Relaxed structures: Ca3Cu2Zn2P4

In Ca3Cu2Zn2P4, one P atom in 12 (3-fold site) was replaced by Si, Ge or Sb. All runs used one cell of 33 atoms, in which the atoms and the lattice relaxed.

Ca3Cu2Zn2P4 (P-3m1), relaxed in r2SCAN+D3(BJ)-ATM:
{"group": "P-3m1", "cell": {"a": 3.998, "c": 14.567}, "sites": [["Ca", "1a", 0, 0, 0], ["Ca", "2c", 0, 0, 0.2679], ["Cu", "2d", "1/3", "2/3", 0.1351], ["P", "2d", "1/3", "2/3", 0.3899], ["P", "2d", "1/3", "2/3", 0.866], ["Zn", "2d", "1/3", "2/3", 0.5621]]}

Ca3Cu2Zn2P4 (P-3m1), relaxed in HSE06:
{"group": "P-3m1", "cell": {"a": 4.047, "c": 14.651}, "sites": [["Ca", "1a", 0, 0, 0], ["Ca", "2c", 0, 0, 0.2673], ["Cu", "2d", "1/3", "2/3", 0.1347], ["P", "2d", "1/3", "2/3", 0.3893], ["P", "2d", "1/3", "2/3", 0.8662], ["Zn", "2d", "1/3", "2/3", 0.5622]]}

Ca3Cu2Zn2P4 (P-3m1), relaxed in HISS:
{"group": "P-3m1", "cell": {"a": 4.037, "c": 14.635}, "sites": [["Ca", "1a", 0, 0, 0], ["Ca", "2c", 0, 0, 0.2674], ["Cu", "2d", "1/3", "2/3", 0.1346], ["P", "2d", "1/3", "2/3", 0.39], ["P", "2d", "1/3", "2/3", 0.8662], ["Zn", "2d", "1/3", "2/3", 0.5621]]}

Si substituting for P (3-fold site) in Ca3Cu2Zn2P4 (P-3m1), 1 in 12, spin-polarized, relaxed in r2SCAN:
{"group": "P31m", "cell": {"a": 6.944, "c": 14.839}, "sites": [["Ca", "3c", 0, 0.6655, 0.0006], ["Ca", "3c", 0, 0.6669, 0.7295], ["Ca", "3c", 0, 0.6677, 0.2702], ["Cu", "1a", 0, 0, 0.1351], ["Cu", "2b", "1/3", "2/3", 0.137], ["Cu", "3c", 0, 0.3355, 0.8644], ["P", "1a", 0, 0, 0.3907], ["P", "2b", "1/3", "2/3", 0.39], ["P", "2b", "1/3", "2/3", 0.8652], ["P", "3c", 0, 0.3338, 0.6074], ["P", "3c", 0, 0.3339, 0.1367], ["Si", "1a", 0, 0, 0.8666], ["Zn", "1a", 0, 0, 0.5614], ["Zn", "2b", "1/3", "2/3", 0.5605], ["Zn", "3c", 0, 0.3338, 0.4382]]}

Si substituting for P (3-fold site) in Ca3Cu2Zn2P4 (P-3m1), 1 in 12, spin-polarized, relaxed in PBEsol:
{"group": "P31m", "cell": {"a": 6.896, "c": 14.645}, "sites": [["Ca", "3c", 0, 0.665, 0.9993], ["Ca", "3c", 0, 0.6667, 0.2705], ["Ca", "3c", 0, 0.668, 0.7299], ["Cu", "1a", 0, 0, 0.8652], ["Cu", "2b", "1/3", "2/3", 0.8626], ["Cu", "3c", 0, 0.3362, 0.1361], ["P", "1a", 0, 0, 0.61], ["P", "2b", "1/3", "2/3", 0.1348], ["P", "2b", "1/3", "2/3", 0.611], ["P", "3c", 0, 0.3338, 0.3916], ["P", "3c", 0, 0.3339, 0.8633], ["Si", "1a", 0, 0, 0.1331], ["Zn", "1a", 0, 0, 0.4385], ["Zn", "2b", "1/3", "2/3", 0.4395], ["Zn", "3c", 0, 0.3339, 0.5619]]}

Si substituting for P (3-fold site) in Ca3Cu2Zn2P4 (P-3m1), 1 in 12, spin-polarized, relaxed in r2SCAN+D3(BJ)-ATM:
{"group": "P31m", "cell": {"a": 6.916, "c": 14.728}, "sites": [["Ca", "3c", 0, 0.6652, 0.0006], ["Ca", "3c", 0, 0.6668, 0.7297], ["Ca", "3c", 0, 0.6678, 0.27], ["Cu", "1a", 0, 0, 0.1347], ["Cu", "2b", "1/3", "2/3", 0.1369], ["Cu", "3c", 0, 0.3355, 0.8644], ["P", "1a", 0, 0, 0.3904], ["P", "2b", "1/3", "2/3", 0.3896], ["P", "2b", "1/3", "2/3", 0.8654], ["P", "3c", 0, 0.3338, 0.6079], ["P", "3c", 0, 0.3339, 0.1366], ["Si", "1a", 0, 0, 0.8669], ["Zn", "1a", 0, 0, 0.5616], ["Zn", "2b", "1/3", "2/3", 0.5606], ["Zn", "3c", 0, 0.3338, 0.4381]]}

Ge substituting for P (3-fold site) in Ca3Cu2Zn2P4 (P-3m1), 1 in 12, spin-polarized, relaxed in r2SCAN:
{"group": "P31m", "cell": {"a": 6.955, "c": 14.833}, "sites": [["Ca", "3c", 0, 0.6659, 0.001], ["Ca", "3c", 0, 0.6675, 0.7293], ["Ca", "3c", 0, 0.6676, 0.2701], ["Cu", "1a", 0, 0, 0.1352], ["Cu", "2b", "1/3", "2/3", 0.1371], ["Cu", "3c", 0, 0.3421, 0.8643], ["Ge", "1a", 0, 0, 0.8669], ["P", "1a", 0, 0, 0.3907], ["P", "2b", "1/3", "2/3", 0.39], ["P", "2b", "1/3", "2/3", 0.8653], ["P", "3c", 0, 0.3339, 0.6073], ["P", "3c", 0, 0.334, 0.1368], ["Zn", "1a", 0, 0, 0.5613], ["Zn", "2b", "1/3", "2/3", 0.5604], ["Zn", "3c", 0, 0.3338, 0.4381]]}

Ge substituting for P (3-fold site) in Ca3Cu2Zn2P4 (P-3m1), 1 in 12, spin-polarized, relaxed in PBEsol:
{"group": "P31m", "cell": {"a": 6.908, "c": 14.639}, "sites": [["Ca", "3c", 0, 0.332, 0.2701], ["Ca", "3c", 0, 0.3329, 0.7292], ["Ca", "3c", 0, 0.3349, 0.0011], ["Cu", "1a", 0, 0, 0.1349], ["Cu", "2b", "1/3", "2/3", 0.1376], ["Cu", "3c", 0, 0.6576, 0.8638], ["Ge", "1a", 0, 0, 0.8673], ["P", "1a", 0, 0, 0.39], ["P", "2b", "1/3", "2/3", 0.389], ["P", "2b", "1/3", "2/3", 0.8652], ["P", "3c", 0, 0.6661, 0.1368], ["P", "3c", 0, 0.6662, 0.6083], ["Zn", "1a", 0, 0, 0.5615], ["Zn", "2b", "1/3", "2/3", 0.5604], ["Zn", "3c", 0, 0.666, 0.4379]]}

Ge substituting for P (3-fold site) in Ca3Cu2Zn2P4 (P-3m1), 1 in 12, spin-polarized, relaxed in r2SCAN+D3(BJ)-ATM:
{"group": "P31m", "cell": {"a": 6.928, "c": 14.72}, "sites": [["Ca", "3c", 0, 0.6656, 0.999], ["Ca", "3c", 0, 0.6673, 0.2706], ["Ca", "3c", 0, 0.6678, 0.73], ["Cu", "1a", 0, 0, 0.8652], ["Cu", "2b", "1/3", "2/3", 0.863], ["Cu", "3c", 0, 0.342, 0.1356], ["Ge", "1a", 0, 0, 0.133], ["P", "1a", 0, 0, 0.6097], ["P", "2b", "1/3", "2/3", 0.1345], ["P", "2b", "1/3", "2/3", 0.6105], ["P", "3c", 0, 0.3339, 0.3922], ["P", "3c", 0, 0.334, 0.8634], ["Zn", "1a", 0, 0, 0.4385], ["Zn", "2b", "1/3", "2/3", 0.4395], ["Zn", "3c", 0, 0.3339, 0.5621]]}

Sb substituting for P (3-fold site) in Ca3Cu2Zn2P4 (P-3m1), 1 in 12, relaxed in r2SCAN:
{"group": "P31m", "cell": {"a": 7.026, "c": 14.764}, "sites": [["Ca", "3c", 0, 0.6589, 0.9955], ["Ca", "3c", 0, 0.6612, 0.2724], ["Ca", "3c", 0, 0.668, 0.7308], ["Cu", "1a", 0, 0, 0.8643], ["Cu", "2b", "1/3", "2/3", 0.8612], ["Cu", "3c", 0, 0.3583, 0.1355], ["P", "1a", 0, 0, 0.6096], ["P", "2b", "1/3", "2/3", 0.1347], ["P", "2b", "1/3", "2/3", 0.6102], ["P", "3c", 0, 0.3328, 0.3932], ["P", "3c", 0, 0.3332, 0.8629], ["Sb", "1a", 0, 0, 0.1327], ["Zn", "1a", 0, 0, 0.4392], ["Zn", "2b", "1/3", "2/3", 0.4404], ["Zn", "3c", 0, 0.3335, 0.5632]]}

Sb substituting for P (3-fold site) in Ca3Cu2Zn2P4 (P-3m1), 1 in 12, relaxed in PBEsol:
{"group": "P31m", "cell": {"a": 6.962, "c": 14.617}, "sites": [["Ca", "3c", 0, 0.6587, 0.0054], ["Ca", "3c", 0, 0.6614, 0.7264], ["Ca", "3c", 0, 0.6681, 0.2697], ["Cu", "1a", 0, 0, 0.1359], ["Cu", "2b", "1/3", "2/3", 0.1396], ["Cu", "3c", 0, 0.3578, 0.864], ["P", "1a", 0, 0, 0.3897], ["P", "2b", "1/3", "2/3", 0.3889], ["P", "2b", "1/3", "2/3", 0.8652], ["P", "3c", 0, 0.3328, 0.6075], ["P", "3c", 0, 0.3331, 0.1372], ["Sb", "1a", 0, 0, 0.8675], ["Zn", "1a", 0, 0, 0.5606], ["Zn", "2b", "1/3", "2/3", 0.5595], ["Zn", "3c", 0, 0.3336, 0.4365]]}

Sb substituting for P (3-fold site) in Ca3Cu2Zn2P4 (P-3m1), 1 in 12, relaxed in r2SCAN+D3(BJ)-ATM:
{"group": "P31m", "cell": {"a": 6.997, "c": 14.651}, "sites": [["Ca", "3c", 0, 0.6586, 0.9955], ["Ca", "3c", 0, 0.6612, 0.2722], ["Ca", "3c", 0, 0.6681, 0.731], ["Cu", "1a", 0, 0, 0.8648], ["Cu", "2b", "1/3", "2/3", 0.8613], ["Cu", "3c", 0, 0.3579, 0.1354], ["P", "1a", 0, 0, 0.61], ["P", "2b", "1/3", "2/3", 0.1345], ["P", "2b", "1/3", "2/3", 0.6107], ["P", "3c", 0, 0.3328, 0.3927], ["P", "3c", 0, 0.3332, 0.8631], ["Sb", "1a", 0, 0, 0.1324], ["Zn", "1a", 0, 0, 0.439], ["Zn", "2b", "1/3", "2/3", 0.4402], ["Zn", "3c", 0, 0.3336, 0.5634]]}

Sb substituting for P (3-fold site) in Ca3Cu2Zn2P4 (P-3m1), 1 in 12, relaxed in HSE06:
{"group": "P31m", "cell": {"a": 7.083, "c": 14.741}, "sites": [["Ca", "3c", 0, 0.6588, 0.0045], ["Ca", "3c", 0, 0.661, 0.7284], ["Ca", "3c", 0, 0.6683, 0.2684], ["Cu", "1a", 0, 0, 0.1345], ["Cu", "2b", "1/3", "2/3", 0.1385], ["Cu", "3c", 0, 0.3569, 0.8651], ["P", "1a", 0, 0, 0.3894], ["P", "2b", "1/3", "2/3", 0.3886], ["P", "2b", "1/3", "2/3", 0.8658], ["P", "3c", 0, 0.3329, 0.6079], ["P", "3c", 0, 0.3333, 0.1366], ["Sb", "1a", 0, 0, 0.8675], ["Zn", "1a", 0, 0, 0.5611], ["Zn", "2b", "1/3", "2/3", 0.5596], ["Zn", "3c", 0, 0.3336, 0.4366]]}

Sb substituting for P (3-fold site) in Ca3Cu2Zn2P4 (P-3m1), 1 in 12, relaxed in HISS:
{"group": "P31m", "cell": {"a": 7.064, "c": 14.73}, "sites": [["Ca", "3c", 0, 0.3318, 0.7315], ["Ca", "3c", 0, 0.3392, 0.2718], ["Ca", "3c", 0, 0.3411, 0.9955], ["Cu", "1a", 0, 0, 0.8654], ["Cu", "2b", "1/3", "2/3", 0.8616], ["Cu", "3c", 0, 0.6432, 0.1348], ["P", "1a", 0, 0, 0.6099], ["P", "2b", "1/3", "2/3", 0.1342], ["P", "2b", "1/3", "2/3", 0.6106], ["P", "3c", 0, 0.6666, 0.8634], ["P", "3c", 0, 0.6671, 0.3928], ["Sb", "1a", 0, 0, 0.1327], ["Zn", "1a", 0, 0, 0.439], ["Zn", "2b", "1/3", "2/3", 0.4406], ["Zn", "3c", 0, 0.6664, 0.5632]]}
